Mn3Cu2Zn3 (Immm)

Mn3Cu2Zn3 was derived from Ni3Cu2Zn3 (Immm) by replacing Ni by Mn.

Structure relaxed by r2SCAN in the program VASP. Relaxed separately: PBEsol (VASP) and the machine-learned potential SevenNet-l3i5.

Computing times, on virtual CPUs of a shared Intel Xeon server
Method | k-points | One run
r2SCAN (VASP) | 12×12×12 | not given
PBEsol (VASP) | 12×12×12 | not given
SevenNet-l3i5 | n/a | under 1 s on 1 CPU
PBEsol+DMFT (w2dynamics) | 10×10×10 | 7.6 min on 16 CPUs
One run is the wall time to compute the 8-atom cell from scratch, at fixed geometry with those k-points, plus any analysis of its bands, orbitals and charges, which differs between methods. DMFT's k-points and times are for primitive cells, which can have fewer atoms, and one run covers its bands and all the iterations of its loop.

The cell's proportions changed by 49% as it relaxed. r2SCAN tends to overstate a metal's moments. The formation energy's elemental references include antiferromagnetic fcc Mn. The density of states is a broadened average over interpolated bands, and can be 20% or more from the value at the Fermi level itself. The spins were started parallel, and another order may lie lower.

data_Mn3Cu2Zn3
_symmetry_space_group_name_H-M 'Immm'
_symmetry_Int_Tables_number 71
_cell_length_a 3.736
_cell_length_b 3.898
_cell_length_c 14.922
_cell_angle_alpha 90
_cell_angle_beta 90
_cell_angle_gamma 90
loop_
_atom_site_label
_atom_site_fract_x
_atom_site_fract_y
_atom_site_fract_z
Mn1 0 0 0
Mn2 0 0.5 0.1306
Cu1 0 0 0.2479
Zn1 0 0 0.5
Zn2 0.5 0 0.1337

Property | r2SCAN | PBEsol | SevenNet-l3i5
Formation energy (eV/atom) | −0.083 | 0.091 | −0.001
Spin moment per atom (μB) | 1.42 | 1.09 | n/a
Volume per atom (Å³) | 13.58 | 12.49 | 13.11
Bulk modulus (GPa) | n/a | n/a | 114
Density of states at E_F (states/eV per atom) | 0.43 | 0.71 | n/a

It has no band gap in r2SCAN. Dynamical mean-field theory (PBEsol+DMFT in w2dynamics; U = 6 eV and J = 0.76 eV on Mn d) describes the paramagnet at 600 K. Such results depend on U and J. The paramagnet is a bad metal, in which d electrons of Mn scatter too strongly to form quasiparticles, so it has no mass enhancement. It has unscreened d moments of up to 3.4 μB.

At 0 K, SevenNet-l3i5 finds no imaginary vibration in a supercell of 32 atoms.